Crystal record: B6N3As2Sb (Cm)

B6N3As2Sb was modelled from Ga6N3As2Sb (Cm; itself made from GaAs by substitution) by replacing Ga by B.

Structure relaxed by r2SCAN in the program VASP. Relaxed separately: PBEsol (VASP) and the machine-learned potential PET-MAD-S 1.6.

Computing times, on virtual CPUs of a shared Intel Xeon server
Method | k-points | One run
r2SCAN (VASP) | 10×10×10 | 3.2 min on 8 CPUs
PBEsol (VASP) | 10×10×10 | 3.3 min on 4 CPUs
PET-MAD-S 1.6 | n/a | under 1 s on 1 CPU
One run is the wall time to compute the 12-atom cell from scratch, at fixed geometry with those k-points, plus any analysis of its bands, orbitals and charges, which differs between methods.

A machine-learned potential finds that this structure, once disturbed, distorts and gains at least 231 meV per atom. The density of states is a broadened average over interpolated bands, and can be 20% or more from the value at the Fermi level itself.

The crystal is monoclinic (Cm). Its primitive cell in extended XYZ format, in Å:
12
Lattice="0 -3.0771 0 -5.0417 1.5386 -0.0082 -1.388 1.5386 -7.9012" pbc="T T T"
N -3.149 -1.539 -0.516
N -0.991 0 -1.627
N -1.439 -1.539 -3.989
B -4.809 -1.539 -0.302
B -0.707 -1.539 -2.549
B -2.966 -1.539 -3.851
B -1.134 0 -4.852
B -3.81 0 -7.086
B -2.577 0 -1.225
As -3.703 0 -2.862
As -1.791 0 -7.019
Sb -4.159 1.539 -5.643

At 0 K, PET-MAD-S 1.6 finds it unstable against strain. In r2SCAN it is unstable against its elements.

Property | Method and value
Formation energy (eV/atom) | r2SCAN gives 0.136, PBEsol gives 0.099, PET-MAD-S 1.6 gives 0.128
Volume per atom (Å³) | r2SCAN gives 10.21, PBEsol gives 10.05, PET-MAD-S 1.6 gives 10.15
Density of states within 0.4 eV of E_F (states/eV per atom) | r2SCAN gives 0.06, PBEsol gives 0.12

It has no band gap in r2SCAN.